Relaxed structures: Y2AgSn

In Y2AgSn, one Ag atom in 8 was replaced by Li, Cu or Au. All runs used one cell of 32 atoms, in which the atoms and the lattice relaxed.

Y2AgSn (P4/mmm), relaxed in PBEsol:
{"group": "P4/mmm", "cell": {"a": 4.984, "c": 3.922}, "sites": [["Ag", "1a", 0, 0, 0], ["Sn", "1c", 0.5, 0.5, 0], ["Y", "2e", 0, 0.5, 0.5]]}

Y2AgSn (P4/mmm), relaxed in r2SCAN+rVV10:
{"group": "P4/mmm", "cell": {"a": 5.01, "c": 3.978}, "sites": [["Ag", "1a", 0, 0, 0], ["Sn", "1c", 0.5, 0.5, 0], ["Y", "2e", 0, 0.5, 0.5]]}

Y2AgSn (P4/mmm), relaxed in HISS:
{"group": "P4/mmm", "cell": {"a": 5.016, "c": 4.047}, "sites": [["Ag", "1a", 0, 0, 0], ["Sn", "1c", 0.5, 0.5, 0], ["Y", "2e", 0, 0.5, 0.5]]}

Y2AgSn (P4/mmm), relaxed in HSE06:
{"group": "P4/mmm", "cell": {"a": 5.038, "c": 4.011}, "sites": [["Ag", "1a", 0, 0, 0], ["Sn", "1c", 0.5, 0.5, 0], ["Y", "2e", 0, 0.5, 0.5]]}

Li substituting for Ag in Y2AgSn (P4/mmm), 1 in 8, relaxed in r2SCAN:
{"group": "I4/mmm", "cell": {"a": 10.055, "c": 16.07}, "sites": [["Ag", "2b", 0, 0, 0.5], ["Ag", "4c", 0, 0.5, 0], ["Ag", "4d", 0, 0.5, 0.25], ["Ag", "4e", 0, 0, 0.2401], ["Li", "2a", 0, 0, 0], ["Sn", "8f", 0.25, 0.25, 0.25], ["Sn", "8h", 0.2429, 0.2429, 0], ["Y", "16n", 0, 0.2482, 0.3766], ["Y", "16n", 0, 0.2544, 0.128]]}

Li substituting for Ag in Y2AgSn (P4/mmm), 1 in 8, relaxed in PBEsol:
{"group": "I4/mmm", "cell": {"a": 9.939, "c": 15.822}, "sites": [["Ag", "2b", 0, 0, 0.5], ["Ag", "4c", 0, 0.5, 0], ["Ag", "4d", 0, 0.5, 0.25], ["Ag", "4e", 0, 0, 0.2412], ["Li", "2a", 0, 0, 0], ["Sn", "8f", 0.25, 0.25, 0.25], ["Sn", "8h", 0.2438, 0.2438, 0], ["Y", "16n", 0, 0.2483, 0.3764], ["Y", "16n", 0, 0.2541, 0.1276]]}

Li substituting for Ag in Y2AgSn (P4/mmm), 1 in 8, relaxed in r2SCAN+rVV10:
{"group": "I4/mmm", "cell": {"a": 10.011, "c": 15.995}, "sites": [["Ag", "2b", 0, 0, 0.5], ["Ag", "4c", 0, 0.5, 0], ["Ag", "4d", 0, 0.5, 0.25], ["Ag", "4e", 0, 0, 0.2409], ["Li", "2a", 0, 0, 0], ["Sn", "8f", 0.25, 0.25, 0.25], ["Sn", "8h", 0.2432, 0.2432, 0], ["Y", "16n", 0, 0.2482, 0.3766], ["Y", "16n", 0, 0.2543, 0.1279]]}

Cu substituting for Ag in Y2AgSn (P4/mmm), 1 in 8, spin-polarized, relaxed in r2SCAN:
{"group": "I4/mmm", "cell": {"a": 10.025, "c": 16.011}, "sites": [["Ag", "2b", 0, 0, 0.5], ["Ag", "4c", 0, 0.5, 0], ["Ag", "4d", 0, 0.5, 0.25], ["Ag", "4e", 0, 0, 0.2521], ["Cu", "2a", 0, 0, 0], ["Sn", "8f", 0.25, 0.25, 0.25], ["Sn", "8h", 0.2486, 0.2486, 0.5], ["Y", "16n", 0, 0.2463, 0.1229], ["Y", "16n", 0, 0.2511, 0.3744]]}

Cu substituting for Ag in Y2AgSn (P4/mmm), 1 in 8, spin-polarized, relaxed in PBEsol:
{"group": "I4/mmm", "cell": {"a": 9.957, "c": 15.626}, "sites": [["Ag", "2b", 0, 0, 0.5], ["Ag", "4c", 0, 0.5, 0], ["Ag", "4d", 0, 0.5, 0.25], ["Ag", "4e", 0, 0, 0.252], ["Cu", "2a", 0, 0, 0], ["Sn", "8f", 0.25, 0.25, 0.25], ["Sn", "8h", 0.2483, 0.2483, 0.5], ["Y", "16n", 0, 0.2461, 0.1228], ["Y", "16n", 0, 0.2512, 0.3743]]}

Cu substituting for Ag in Y2AgSn (P4/mmm), 1 in 8, spin-polarized, relaxed in r2SCAN+rVV10:
{"group": "I4/mmm", "cell": {"a": 9.977, "c": 15.94}, "sites": [["Ag", "2b", 0, 0, 0.5], ["Ag", "4c", 0, 0.5, 0], ["Ag", "4d", 0, 0.5, 0.25], ["Ag", "4e", 0, 0, 0.2521], ["Cu", "2a", 0, 0, 0], ["Sn", "8f", 0.25, 0.25, 0.25], ["Sn", "8h", 0.2486, 0.2486, 0.5], ["Y", "16n", 0, 0.2463, 0.1229], ["Y", "16n", 0, 0.2511, 0.3744]]}

Au substituting for Ag in Y2AgSn (P4/mmm), 1 in 8, relaxed in r2SCAN:
{"group": "I4/mmm", "cell": {"a": 10.213, "c": 15.527}, "sites": [["Ag", "2b", 0, 0, 0.5], ["Ag", "4c", 0, 0.5, 0], ["Ag", "4d", 0, 0.5, 0.25], ["Ag", "4e", 0, 0, 0.2562], ["Au", "2a", 0, 0, 0], ["Sn", "8f", 0.25, 0.25, 0.25], ["Sn", "8h", 0.2455, 0.2455, 0.5], ["Y", "16n", 0, 0.247, 0.1227], ["Y", "16n", 0, 0.2517, 0.3736]]}

Au substituting for Ag in Y2AgSn (P4/mmm), 1 in 8, relaxed in PBEsol:
{"group": "I4/mmm", "cell": {"a": 10.095, "c": 15.297}, "sites": [["Ag", "2b", 0, 0, 0.5], ["Ag", "4c", 0, 0.5, 0], ["Ag", "4d", 0, 0.5, 0.25], ["Ag", "4e", 0, 0, 0.2552], ["Au", "2a", 0, 0, 0], ["Sn", "8f", 0.25, 0.25, 0.25], ["Sn", "8h", 0.2462, 0.2462, 0.5], ["Y", "16n", 0, 0.2474, 0.1231], ["Y", "16n", 0, 0.2515, 0.3738]]}

Au substituting for Ag in Y2AgSn (P4/mmm), 1 in 8, relaxed in r2SCAN+rVV10:
{"group": "I4/mmm", "cell": {"a": 10.049, "c": 15.808}, "sites": [["Ag", "2b", 0, 0, 0.5], ["Ag", "4c", 0, 0.5, 0], ["Ag", "4d", 0, 0.5, 0.25], ["Ag", "4e", 0, 0, 0.2551], ["Au", "2a", 0, 0, 0], ["Sn", "8f", 0.25, 0.25, 0.25], ["Sn", "8h", 0.2455, 0.2455, 0.5], ["Y", "16n", 0, 0.2473, 0.1227], ["Y", "16n", 0, 0.2514, 0.3737]]}

Au substituting for Ag in Y2AgSn (P4/mmm), 1 in 8, relaxed in HISS:
{"group": "I4/mmm", "cell": {"a": 10.053, "c": 16.095}, "sites": [["Ag", "2b", 0, 0, 0.5], ["Ag", "4c", 0, 0.5, 0], ["Ag", "4d", 0, 0.5, 0.25], ["Ag", "4e", 0, 0, 0.2539], ["Au", "2a", 0, 0, 0], ["Sn", "8f", 0.25, 0.25, 0.25], ["Sn", "8h", 0.2452, 0.2452, 0.5], ["Y", "16n", 0, 0.2472, 0.1223], ["Y", "16n", 0, 0.2512, 0.3738]]}

Au substituting for Ag in Y2AgSn (P4/mmm), 1 in 8, relaxed in HSE06:
{"group": "I4/mmm", "cell": {"a": 10.101, "c": 15.944}, "sites": [["Ag", "2b", 0, 0, 0.5], ["Ag", "4c", 0, 0.5, 0], ["Ag", "4d", 0, 0.5, 0.25], ["Ag", "4e", 0, 0, 0.2548], ["Au", "2a", 0, 0, 0], ["Sn", "8f", 0.25, 0.25, 0.25], ["Sn", "8h", 0.2454, 0.2454, 0.5], ["Y", "16n", 0, 0.2474, 0.1224], ["Y", "16n", 0, 0.2512, 0.3738]]}
